CaCdCoAs2 (I-4m2)

This crystal was derived from CaAgCoAs2 (I-4m2; itself made from BaPd2As2 by substitution) by replacing Ag by Cd.

Method
Structure relaxed by PBE in a DFT program. Also run on that structure: r2SCAN. Relaxed separately: the machine-learned potential MACE-MPA-0.

Computing times, on virtual CPUs of a shared Intel Xeon (Granite Rapids) server
Method | k-points | One run
PBE | 7×7×3 | 90 s on 1 CPU
r2SCAN | 7×7×3 | 5.5 min on 1 CPU
MACE-MPA-0 | n/a | under 1 s on 1 CPU
One run is the wall time to compute the 10-atom cell from scratch, at fixed geometry with those k-points, plus any analysis of its bands, orbitals and charges, which differs between methods.

A machine-learned potential finds that this structure, once disturbed, distorts and gains at least 70 meV per atom. The density of states is a broadened average over interpolated bands, and can be 20% or more from the value at the Fermi level itself. Bulk CaCdCoAs2 was computed with one antiparallel order, which can lower its symmetry. At its relaxed geometry under PBE, the parallel order ends within 15 meV per magnetic atom, so the true order is left open.

Structure
{"space_group": "I-4m2 (No. 119)", "abc_angstrom": [4.041, 4.041, 12.515], "angles": [90, 90, 90], "sites": [["Ca", "2a", 0, 0, 0], ["Co", "2d", 0.5, 0, 0.25], ["As", "4e", 0, 0, 0.3836], ["Cd", "2c", 0, 0.5, 0.25]]}

Properties
Property | PBE | MACE-MPA-0 | r2SCAN
Formation energy (eV/atom) | −0.271 | −0.272 | n/a
Volume per atom (Å³) | 20.44 | 20.45 | n/a
Density of states within 0.4 eV of E_F (states/eV per atom) | 0.82 | n/a | 0.32

It has no band gap in PBE, and the states at the Fermi level are mainly Co d.

Stability
At 0 K, MACE-MPA-0 finds almost no stiffness against one strain.